Relaxed structures: V4C3

Films of V4C3 with (11-20) faces were cut to different thicknesses. Each has the bulk's composition, and bare surfaces. The in-plane lattice was held at the bulk's, and all atoms relaxed.

The (11-20) surface of V4C3 (R-3m), 4.3 Å film, relaxed in r2SCAN:
21
Lattice="9.4369 -0.0008 0 -0.8957 4.9567 0 0 0 15.8889" pbc="T T F"
C 6.838 0.109 6.437
C 1.703 4.847 6.437
C -0.448 2.478 6.467
V 5.533 1.412 6.604
V 3.008 3.543 6.604
V 1.042 1.229 6.736
V 7.499 3.727 6.736
C 0 0 7.944
V 3.522 0.884 7.944
V 7.958 1.321 7.944
C 2.154 2.371 7.944
C 6.387 2.585 7.944
V 0.583 3.635 7.944
V 5.019 4.072 7.944
V 1.042 1.229 9.153
V 7.499 3.727 9.153
V 5.533 1.412 9.285
V 3.008 3.543 9.285
C -0.448 2.478 9.422
C 6.838 0.109 9.452
C 1.703 4.847 9.452

The (11-20) surface of V4C3 (R-3m), 4.3 Å film, relaxed in PBEsol:
21
Lattice="9.3804 0.0004 0 -0.8897 4.9234 0 0 0 15.8889" pbc="T T F"
C 6.804 0.159 6.455
C -0.445 2.462 6.456
C 1.687 4.764 6.455
V 5.51 1.488 6.634
V 2.981 3.436 6.634
V 1.024 1.186 6.698
V 7.467 3.738 6.698
C 0 0 7.944
V 3.487 0.815 7.944
V 7.912 1.335 7.944
C 2.097 2.262 7.944
C 6.394 2.662 7.944
V 0.579 3.589 7.944
V 5.003 4.109 7.944
V 1.024 1.186 9.191
V 7.467 3.738 9.191
V 5.51 1.488 9.254
V 2.981 3.436 9.254
C 6.804 0.159 9.434
C -0.445 2.462 9.433
C 1.687 4.764 9.434

The (11-20) surface of V4C3 (R-3m), 5.8 Å film, relaxed in r2SCAN:
28
Lattice="9.4369 -0.0008 0 -0.8957 4.9567 0 0 0 17.3333" pbc="T T F"
C 6.849 0.181 6.414
C -0.448 2.478 6.449
C 1.692 4.775 6.414
V 5.526 1.487 6.641
V 3.015 3.469 6.641
V 1.031 1.149 6.679
V 7.511 3.806 6.679
C 0 0 7.884
V 3.448 0.754 7.939
V 7.981 1.384 7.878
C 2.1 2.225 7.87
C 6.442 2.731 7.87
V 0.56 3.571 7.878
V 5.093 4.202 7.939
V 5.541 1.723 9.395
C -0.448 2.478 9.45
V 3 3.233 9.395
C 6.89 0.253 9.463
V 1.008 1.093 9.456
V 7.533 3.863 9.456
C 1.652 4.703 9.463
V 3.463 0.99 10.693
V 7.958 1.328 10.654
V 0.583 3.628 10.654
V 5.079 3.966 10.693
C 0 0 10.884
C 2.14 2.297 10.92
C 6.402 2.659 10.92

The (11-20) surface of V4C3 (R-3m), 5.8 Å film, relaxed in PBEsol:
28
Lattice="9.3804 0.0004 0 -0.8897 4.9234 0 0 0 17.3333" pbc="T T F"
C 6.806 0.193 6.434
C 1.685 4.731 6.434
C -0.445 2.462 6.46
V 5.49 1.503 6.643
V 3.001 3.42 6.643
V 1.023 1.141 6.691
V 7.468 3.783 6.691
C 0 0 7.9
V 7.921 1.37 7.894
C 2.087 2.2 7.892
C 6.403 2.723 7.892
V 0.569 3.554 7.894
V 3.438 0.746 7.95
V 5.053 4.178 7.95
C 6.848 0.262 9.441
V 1.014 1.092 9.44
V 5.498 1.717 9.383
C -0.445 2.462 9.433
V 2.993 3.207 9.383
V 7.477 3.832 9.44
C 1.643 4.662 9.441
V 7.913 1.321 10.642
V 0.578 3.603 10.642
V 3.446 0.959 10.691
V 5.045 3.965 10.691
C 0 0 10.873
C 2.13 2.269 10.899
C 6.361 2.654 10.899

The (11-20) surface of V4C3 (R-3m), 7.2 Å film, relaxed in r2SCAN:
35
Lattice="9.4369 -0.0008 0 -0.8957 4.9567 0 0 0 18.7778" pbc="T T F"
C 6.824 0.205 6.438
C -0.448 2.478 6.419
C 1.718 4.751 6.438
V 5.516 1.549 6.644
V 3.025 3.407 6.644
V 1.028 1.149 6.668
V 7.513 3.806 6.668
C 0 0 7.869
V 3.484 0.755 7.931
V 7.958 1.376 7.864
C 2.088 2.179 7.892
C 6.453 2.777 7.892
V 0.583 3.58 7.864
V 5.057 4.201 7.931
C 6.897 0.299 9.389
V 1.019 1.104 9.389
V 5.584 1.732 9.389
C -0.448 2.478 9.389
V 2.957 3.224 9.389
V 7.522 3.851 9.389
C 1.645 4.657 9.389
V 3.484 0.755 10.847
V 5.057 4.201 10.847
C 0 0 10.909
V 7.958 1.376 10.914
C 2.088 2.179 10.886
C 6.453 2.777 10.886
V 0.583 3.58 10.914
V 1.028 1.149 12.11
V 5.516 1.549 12.134
V 3.025 3.407 12.134
V 7.513 3.806 12.11
C 6.824 0.205 12.34
C 1.718 4.751 12.34
C -0.448 2.478 12.359

The (11-20) surface of V4C3 (R-3m), 7.2 Å film, relaxed in PBEsol:
35
Lattice="9.3804 0.0004 0 -0.8897 4.9234 0 0 0 18.7778" pbc="T T F"
C -0.445 2.462 6.439
C 6.788 0.219 6.455
C 1.702 4.705 6.455
V 1.021 1.132 6.683
V 5.48 1.559 6.659
V 3.011 3.365 6.659
V 7.469 3.792 6.683
C 0 0 7.896
V 3.462 0.735 7.945
V 7.905 1.371 7.887
C 2.076 2.156 7.911
C 6.415 2.768 7.911
V 0.585 3.553 7.887
V 5.028 4.189 7.945
C 6.854 0.309 9.389
V 1.018 1.093 9.389
V 5.534 1.737 9.389
C -0.445 2.462 9.389
V 2.956 3.187 9.389
V 7.473 3.831 9.389
C 1.637 4.615 9.389
V 3.462 0.735 10.833
V 5.028 4.189 10.833
C 0 0 10.882
V 7.905 1.371 10.891
C 2.076 2.156 10.867
C 6.415 2.768 10.867
V 0.585 3.553 10.891
V 1.021 1.132 12.094
V 5.48 1.559 12.119
V 3.011 3.365 12.119
V 7.469 3.792 12.094
C 6.788 0.219 12.323
C -0.445 2.462 12.339
C 1.702 4.705 12.323
